Relaxed structures: SrCl2

A uniaxial stress strained SrCl2 along [111]. Positive strain is tensile. The atoms and the rest of the lattice relaxed, so that the only stress is the imposed one.

SrCl2 (Fm-3m), relaxed in PBE+D3 (VASP):
{"group": "Fm-3m", "cell": {"a": 6.992}, "sites": [["Cl", "8c", 0.25, 0.25, 0.25], ["Sr", "4a", 0, 0, 0]]}

SrCl2 (Fm-3m), relaxed in PBE (CP2K):
{"group": "Fm-3m", "cell": {"a": 7.067}, "sites": [["Cl", "8c", 0.25, 0.25, 0.25], ["Sr", "4a", 0, 0, 0]]}

SrCl2 (Fm-3m), -1.5% uniaxial strain along [111], relaxed in PBEsol (Quantum ESPRESSO):
{"group": "R-3m", "cell": {"a": 4.908, "c": 11.775}, "sites": [["Cl", "6c", 0, 0, 0.2513], ["Sr", "3a", 0, 0, 0]]}

SrCl2 (Fm-3m), -1.5% uniaxial strain along [111], relaxed in PBE+D3 (VASP):
{"group": "R-3m", "cell": {"a": 4.972, "c": 11.929}, "sites": [["Cl", "6c", 0, 0, 0.2512], ["Sr", "3a", 0, 0, 0]]}

SrCl2 (Fm-3m), -1.5% uniaxial strain along [111], relaxed in r2SCAN (VASP):
{"group": "R-3m", "cell": {"a": 4.973, "c": 11.931}, "sites": [["Cl", "6c", 0, 0, 0.2512], ["Sr", "3a", 0, 0, 0]]}

SrCl2 (Fm-3m), -1.5% uniaxial strain along [111], relaxed in PBE (CP2K):
{"group": "R-3m", "cell": {"a": 5.026, "c": 12.057}, "sites": [["Cl", "6c", 0, 0, 0.2512], ["Sr", "3a", 0, 0, 0]]}

SrCl2 (Fm-3m), -3% uniaxial strain along [111], relaxed in PBEsol (Quantum ESPRESSO):
{"group": "R-3m", "cell": {"a": 4.937, "c": 11.596}, "sites": [["Cl", "6c", 0, 0, 0.2529], ["Sr", "3a", 0, 0, 0]]}

SrCl2 (Fm-3m), -3% uniaxial strain along [111], relaxed in PBE+D3 (VASP):
{"group": "R-3m", "cell": {"a": 5.001, "c": 11.747}, "sites": [["Cl", "6c", 0, 0, 0.2526], ["Sr", "3a", 0, 0, 0]]}

SrCl2 (Fm-3m), -3% uniaxial strain along [111], relaxed in r2SCAN (VASP):
{"group": "R-3m", "cell": {"a": 5.002, "c": 11.75}, "sites": [["Cl", "6c", 0, 0, 0.2526], ["Sr", "3a", 0, 0, 0]]}

SrCl2 (Fm-3m), -3% uniaxial strain along [111], relaxed in PBE (CP2K):
{"group": "R-3m", "cell": {"a": 5.057, "c": 11.873}, "sites": [["Cl", "6c", 0, 0, 0.2525], ["Sr", "3a", 0, 0, 0]]}

SrCl2 (Fm-3m), -4.5% uniaxial strain along [111], relaxed in PBEsol (Quantum ESPRESSO):
{"group": "R-3m", "cell": {"a": 4.967, "c": 11.416}, "sites": [["Cl", "6c", 0, 0, 0.2547], ["Sr", "3a", 0, 0, 0]]}

SrCl2 (Fm-3m), -4.5% uniaxial strain along [111], relaxed in PBE+D3 (VASP):
{"group": "R-3m", "cell": {"a": 5.031, "c": 11.566}, "sites": [["Cl", "6c", 0, 0, 0.2543], ["Sr", "3a", 0, 0, 0]]}

SrCl2 (Fm-3m), -4.5% uniaxial strain along [111], relaxed in r2SCAN (VASP):
{"group": "R-3m", "cell": {"a": 5.033, "c": 11.568}, "sites": [["Cl", "6c", 0, 0, 0.2545], ["Sr", "3a", 0, 0, 0]]}

SrCl2 (Fm-3m), -4.5% uniaxial strain along [111], relaxed in PBE (CP2K):
{"group": "R-3m", "cell": {"a": 5.087, "c": 11.69}, "sites": [["Cl", "6c", 0, 0, 0.2541], ["Sr", "3a", 0, 0, 0]]}

SrCl2 (Fm-3m), -4.5% uniaxial strain along [111], other dimensions held, relaxed in PBEsol (Quantum ESPRESSO):
{"group": "R-3m", "cell": {"a": 4.88, "c": 11.416}, "sites": [["Cl", "6c", 0, 0, 0.2536], ["Sr", "3a", 0, 0, 0]]}

SrCl2 (Fm-3m), -4.5% uniaxial strain along [111], other dimensions held, relaxed in PBE+D3 (VASP):
{"group": "R-3m", "cell": {"a": 4.944, "c": 11.566}, "sites": [["Cl", "6c", 0, 0, 0.2533], ["Sr", "3a", 0, 0, 0]]}

SrCl2 (Fm-3m), -4.5% uniaxial strain along [111], other dimensions held, relaxed in r2SCAN (VASP):
{"group": "R-3m", "cell": {"a": 4.945, "c": 11.568}, "sites": [["Cl", "6c", 0, 0, 0.2534], ["Sr", "3a", 0, 0, 0]]}

SrCl2 (Fm-3m), -4.5% uniaxial strain along [111], other dimensions held, relaxed in PBE (CP2K):
{"group": "R-3m", "cell": {"a": 4.997, "c": 11.69}, "sites": [["Cl", "6c", 0, 0, 0.2532], ["Sr", "3a", 0, 0, 0]]}
